Crystal record: Ba3Ni2Ge4O14 (C2)

The starting structure is that of Ba3Fe2Ge4O14 (C2), with Fe replaced by Ni.

VASP relaxed the atoms and the lattice in PBE+U, with PBE PAW potentials (O, Ni_pv, Ge_d, Ba_sv_GW), a 520 eV cutoff, Gaussian smearing of 0.05 eV, U = 6.2 eV on Ni d and 3×3×4 k-points along the computed cell's own vectors. r2SCAN was run once at that geometry, with no U, from the same starting spins. The spins are collinear and spin–orbit coupling is left out, so no moment has an orbital part. An atom's moment is the part within a sphere round it, so the atoms' moments needn't add up to the cell's. In a test, such moments on V to Ni lay typically 0.2 to 0.4 μB from measured ordered moments. In a test, a search of spin orders like the one below ended with antiparallel spins for three in four known antiferromagnets, and with parallel ones for seven in eight ferromagnets.

Computing times, on virtual CPUs of a shared Intel Xeon server
Method | k-points | Work | Runs | Total CPU time
PBE+U (VASP) | 3×3×4 | 1 cell of 23 atoms, relaxed | 8 | 5.8 h
r2SCAN (VASP) | 3×3×4 | 1 cell of 23 atoms, fixed geometry | 1 | 74 min
A total includes any relaxation, mostly from another method's geometry, and further runs for band edges, spin states, other properties or references, whose cells and meshes can differ.

The PBE+U formation energy is against the pure elements, each relaxed by the same method but with no U on Ni. It includes the fitted corrections of Wang et al. (2021) that the Materials Project uses: −0.687 eV for each O and −2.541 eV for each Ni. In a test on known compounds, such values lay typically 0.05 eV per atom from measured enthalpies, and over 0.18 in one case of ten. It doesn't show whether the crystal is stable against other compounds.

The crystal is monoclinic (C2). Its 23-atom cell in fractional coordinates:
a, b, c = 8.7, 8.7, 5.407 Å; α, β, γ = 93.75°, 93.75°, 56.86°
O 0.1144 0.7671 0.8041
O 0.7785 0.118 0.8328
O 0.0659 0.1195 0.6677
O 0.8805 0.9341 0.3323
O 0.882 0.2215 0.1672
O 0.2329 0.8856 0.1959
O 0.6783 0.6692 0.1921
O 0.3308 0.3217 0.8079
O 0.1398 0.5456 0.365
O 0.5287 0.2947 0.3552
O 0.2832 0.1726 0.3256
O 0.8274 0.7168 0.6744
O 0.7053 0.4713 0.6448
O 0.4544 0.8602 0.635
Ni 0.0071 0.9929 0
Ni 0.8006 0.1994 0.5
Ge 0.2432 0.009 0.4599
Ge 0.991 0.7568 0.5401
Ge 0.6673 0.6666 0.5103
Ge 0.3334 0.3327 0.4897
Ba 0.4633 0.5367 0
Ba 0.5923 0.0001 0.0266
Ba 0.9999 0.4077 0.9734

Spin moments in μB, in the same order of atoms:
PBE+U: 0.05 0.51 0.01 0.01 0.51 0.05 0.00 0.00 0.00 0.02 0.00 0.00 0.02 0.00 −1.27 1.83 0.00 0.00 0.00 0.00 0.00 0.00 0.00
r2SCAN: 0.02 0.47 0.00 0.00 0.47 0.02 0.00 0.00 0.00 0.04 0.00 0.00 0.04 0.00 −1.03 1.80 0.00 0.00 0.00 0.00 0.00 0.00 0.00

Property | Method and value
Net spin moment of the 23-atom cell | PBE+U gives 2.00 μB, r2SCAN gives 2.00 μB
Formation energy | PBE+U gives −2.267 eV/atom
Volume | PBE+U gives 14.86 Å³ per atom

In PBE+U the state given has antiparallel spins that don't cancel, and a gap at the computed k-points. Its spins started with sizes of 3 μB on Ni. The crystal was first relaxed from a start with parallel spins, and one other pattern of signs was then tried at that geometry. That lay 29 meV per atom of Ni below the first state, so it was relaxed in its turn and is the one given. The first had parallel spins, with a net moment of 4.00 μB for this cell. An order that wasn't tried may lie lower. The relaxation kept the symmetry of the atoms and their starting spins. Any distortions of under 0.02 Å were then averaged out.